Mn2CoPt2Ni (P4mm)

This crystal was modelled from Fe2CoPt2Ni (P4mm; itself made from FePt by substitution) by replacing Fe by Mn.

We optimised the atoms and lattice with plane-wave r2SCAN, keeping the symmetry. For comparison we relaxed it with PBEsol and the machine-learned potential MACE-MPA-0.

Computing times, on virtual CPUs of a shared Intel Xeon server
Method | k-points | One run
r2SCAN | 15×15×4 | 3.5 min on 4 CPUs
PBEsol | 15×15×4 | 2.8 min on 2 CPUs
r2SCAN+rVV10 | 15×15×4 | 3.5 min on 2 CPUs
HSE06 | 12×12×3 | 2.8 min on 12 CPUs
MACE-MPA-0 | n/a | under 1 s on 1 CPU
PBEsol+DMFT (w2dynamics) | 16×16×4 | not given
One run is the wall time to compute the 6-atom cell from scratch, at fixed geometry with those k-points, plus any analysis of its bands, orbitals and charges, which differs between methods. DMFT's k-points and times are for primitive cells, which can have fewer atoms, and one run covers its bands and all the iterations of its loop.

r2SCAN tends to overstate a metal's moments. The formation energy's elemental references include antiferromagnetic fcc Mn. The density of states is a broadened average over interpolated bands, and can be 20% or more from the value at the Fermi level itself. Bulk Mn2CoPt2Ni was computed with parallel spins. At its relaxed geometry under PBEsol, the lower of two antiparallel starts ends about 35 meV per magnetic atom lower, so the moment, gap and stability given are not the ground state's.

The crystal is tetragonal (P4mm). Its primitive cell in POSCAR format:
Mn2CoPt2Ni
1.0
2.8111 0 0
0 2.8111 0
0 0 10.3321
Mn Co Ni Pt
2 1 1 2
Direct
0 0 0.9966
0 0 0.3537
0 0 0.6494
0.5 0.5 0.5075
0.5 0.5 0.1774
0.5 0.5 0.8154

Property | r2SCAN | PBEsol | MACE-MPA-0
Formation energy (eV/atom) | −0.352 | −0.065 | −0.170
Spin moment per atom (μB) | 1.92 | 1.75 | n/a
Volume per atom (Å³) | 13.61 | 13.03 | 13.76
Bulk modulus (GPa) | 182 | 195 | 176
Density of states at E_F (states/eV per atom) | 0.65 | 1.14 | n/a
Shear modulus (GPa) | 75 | 80 | 71
Debye temperature from elasticity (K) | 342 | 349 | 333
Highest phonon at Γ (cm⁻¹) | n/a | 257 | 229

It has no band gap in r2SCAN. Dynamical mean-field theory (PBEsol+DMFT in w2dynamics; U = 7.3 eV and J = 0.88 eV on Co d; U = 6 eV and J = 0.76 eV on Mn d; U = 8.5 eV and J = 0.93 eV on Ni d) describes the paramagnet at 600 K. Such results depend on U and J. The paramagnet is a bad metal, in which d electrons of Mn scatter too strongly to form quasiparticles, so it has no mass enhancement. It has unscreened d moments of up to 3.9 μB.

At 0 K, PBEsol finds no imaginary vibration at the zone centre.